Relaxed structures: Sn9Si2C

A uniaxial stress strained Sn9Si2C along [1-100]. Positive strain is tensile. Indices refer to the conventional cell of the ordered crystal (P3m1). The atoms and the rest of the lattice relaxed, so that the only stress is the imposed one.

Sn9Si2C (P3m1), -0.8% uniaxial strain along [1-100], relaxed in r2SCAN (VASP):
{"group": "Cm", "cell": {"a": 7.423, "b": 4.333, "c": 21.698, "beta": 90.02}, "sites": [["C", "2a", 0.4997, 0.5, 0.6851], ["Si", "2a", 0.0008, 0, 0.1451], ["Si", "2a", 0.0013, 0, 0.4882], ["Sn", "2a", 0.0002, 0, 0.7867], ["Sn", "2a", 0.0006, 0, 0.0252], ["Sn", "2a", 0.001, 0, 0.3683], ["Sn", "2a", 0.1653, 0.5, 0.843], ["Sn", "2a", 0.1656, 0.5, 0.9716], ["Sn", "2a", 0.166, 0.5, 0.3147], ["Sn", "2a", 0.1662, 0.5, 0.6602], ["Sn", "2a", 0.1664, 0.5, 0.1843], ["Sn", "2a", 0.167, 0.5, 0.5275]]}

Sn9Si2C (P3m1), -0.8% uniaxial strain along [1-100], relaxed in PBEsol (Quantum ESPRESSO):
{"group": "Cm", "cell": {"a": 7.381, "b": 4.311, "c": 21.673, "beta": 90.01}, "sites": [["C", "2a", 0.4999, 0.5, 0.684], ["Si", "2a", 0.0008, 0, 0.145], ["Si", "2a", 0.0016, 0, 0.4892], ["Sn", "2a", 0.0004, 0, 0.7855], ["Sn", "2a", 0.0008, 0, 0.0254], ["Sn", "2a", 0.0013, 0, 0.3696], ["Sn", "2a", 0.1652, 0.5, 0.8424], ["Sn", "2a", 0.1654, 0.5, 0.971], ["Sn", "2a", 0.1656, 0.5, 0.3143], ["Sn", "2a", 0.1659, 0.5, 0.661], ["Sn", "2a", 0.1662, 0.5, 0.1841], ["Sn", "2a", 0.1669, 0.5, 0.5287]]}

Sn9Si2C (P3m1), -1.6% uniaxial strain along [1-100], relaxed in r2SCAN (VASP):
{"group": "Cm", "cell": {"a": 7.363, "b": 4.345, "c": 21.722, "beta": 90.06}, "sites": [["C", "2a", 0.4995, 0.5, 0.6851], ["Si", "2a", 0.0019, 0, 0.145], ["Si", "2a", 0.0026, 0, 0.4882], ["Sn", "2a", 0.0006, 0, 0.7865], ["Sn", "2a", 0.0013, 0, 0.0253], ["Sn", "2a", 0.0017, 0, 0.3685], ["Sn", "2a", 0.1641, 0.5, 0.843], ["Sn", "2a", 0.1646, 0.5, 0.9715], ["Sn", "2a", 0.1649, 0.5, 0.3145], ["Sn", "2a", 0.1652, 0.5, 0.6603], ["Sn", "2a", 0.1664, 0.5, 0.1843], ["Sn", "2a", 0.1672, 0.5, 0.5277]]}

Sn9Si2C (P3m1), -1.6% uniaxial strain along [1-100], relaxed in PBEsol (Quantum ESPRESSO):
{"group": "Cm", "cell": {"a": 7.321, "b": 4.325, "c": 21.702, "beta": 90.01}, "sites": [["C", "2a", 0.4998, 0.5, 0.6839], ["Si", "2a", 0.0015, 0, 0.1449], ["Si", "2a", 0.0032, 0, 0.4892], ["Sn", "2a", 0.001, 0, 0.7852], ["Sn", "2a", 0.0016, 0, 0.0255], ["Sn", "2a", 0.0024, 0, 0.3698], ["Sn", "2a", 0.164, 0.5, 0.8424], ["Sn", "2a", 0.1643, 0.5, 0.9708], ["Sn", "2a", 0.1646, 0.5, 0.3141], ["Sn", "2a", 0.1652, 0.5, 0.6611], ["Sn", "2a", 0.1655, 0.5, 0.1842], ["Sn", "2a", 0.1671, 0.5, 0.5289]]}

Sn9Si2C (P3m1), -2.4% uniaxial strain along [1-100], relaxed in r2SCAN (VASP):
{"group": "Cm", "cell": {"a": 7.303, "b": 4.359, "c": 21.745, "beta": 90.08}, "sites": [["C", "2a", 0.4995, 0.5, 0.685], ["Si", "2a", 0.0025, 0, 0.1449], ["Si", "2a", 0.0044, 0, 0.4883], ["Sn", "2a", 0.0008, 0, 0.7864], ["Sn", "2a", 0.0018, 0, 0.0254], ["Sn", "2a", 0.0031, 0, 0.3688], ["Sn", "2a", 0.1624, 0.5, 0.843], ["Sn", "2a", 0.1631, 0.5, 0.9713], ["Sn", "2a", 0.1641, 0.5, 0.3143], ["Sn", "2a", 0.1647, 0.5, 0.6604], ["Sn", "2a", 0.1657, 0.5, 0.1843], ["Sn", "2a", 0.1677, 0.5, 0.528]]}

Sn9Si2C (P3m1), -2.4% uniaxial strain along [1-100], relaxed in PBEsol (Quantum ESPRESSO):
{"group": "Cm", "cell": {"a": 7.262, "b": 4.338, "c": 21.732, "beta": 90.01}, "sites": [["C", "2a", 0.4998, 0.5, 0.3161], ["Si", "2a", 0.0024, 0, 0.8552], ["Si", "2a", 0.0043, 0, 0.5107], ["Sn", "2a", 0.0013, 0, 0.215], ["Sn", "2a", 0.0027, 0, 0.9744], ["Sn", "2a", 0.0034, 0, 0.6299], ["Sn", "2a", 0.1624, 0.5, 0.1576], ["Sn", "2a", 0.1635, 0.5, 0.6861], ["Sn", "2a", 0.1635, 0.5, 0.0294], ["Sn", "2a", 0.1649, 0.5, 0.8158], ["Sn", "2a", 0.1649, 0.5, 0.3388], ["Sn", "2a", 0.1669, 0.5, 0.4709]]}

Sn9Si2C (P3m1), -2.4% uniaxial strain along [1-100], other dimensions held, relaxed in r2SCAN (VASP):
{"group": "Cm", "cell": {"a": 7.303, "b": 4.32, "c": 21.676, "beta": 90.0}, "sites": [["C", "2a", 0.4995, 0.5, 0.6847], ["Si", "2a", 0.0018, 0, 0.1449], ["Si", "2a", 0.0031, 0, 0.4884], ["Sn", "2a", 0.0006, 0, 0.7862], ["Sn", "2a", 0.0017, 0, 0.0256], ["Sn", "2a", 0.0024, 0, 0.3689], ["Sn", "2a", 0.1635, 0.5, 0.8431], ["Sn", "2a", 0.1646, 0.5, 0.9712], ["Sn", "2a", 0.1646, 0.5, 0.6603], ["Sn", "2a", 0.1651, 0.5, 0.3143], ["Sn", "2a", 0.1659, 0.5, 0.1844], ["Sn", "2a", 0.1672, 0.5, 0.5281]]}

Sn9Si2C (P3m1), -2.4% uniaxial strain along [1-100], other dimensions held, relaxed in PBEsol (Quantum ESPRESSO):
{"group": "Cm", "cell": {"a": 7.262, "b": 4.296, "c": 21.646, "beta": 90.0}, "sites": [["C", "2a", 0.4997, 0.5, 0.6835], ["Si", "2a", 0.0015, 0, 0.1449], ["Si", "2a", 0.0034, 0, 0.4894], ["Sn", "2a", 0.0015, 0, 0.0258], ["Sn", "2a", 0.0021, 0, 0.7848], ["Sn", "2a", 0.0022, 0, 0.3703], ["Sn", "2a", 0.1639, 0.5, 0.9705], ["Sn", "2a", 0.1639, 0.5, 0.3139], ["Sn", "2a", 0.1648, 0.5, 0.6611], ["Sn", "2a", 0.1648, 0.5, 0.8424], ["Sn", "2a", 0.1652, 0.5, 0.1843], ["Sn", "2a", 0.167, 0.5, 0.5293]]}
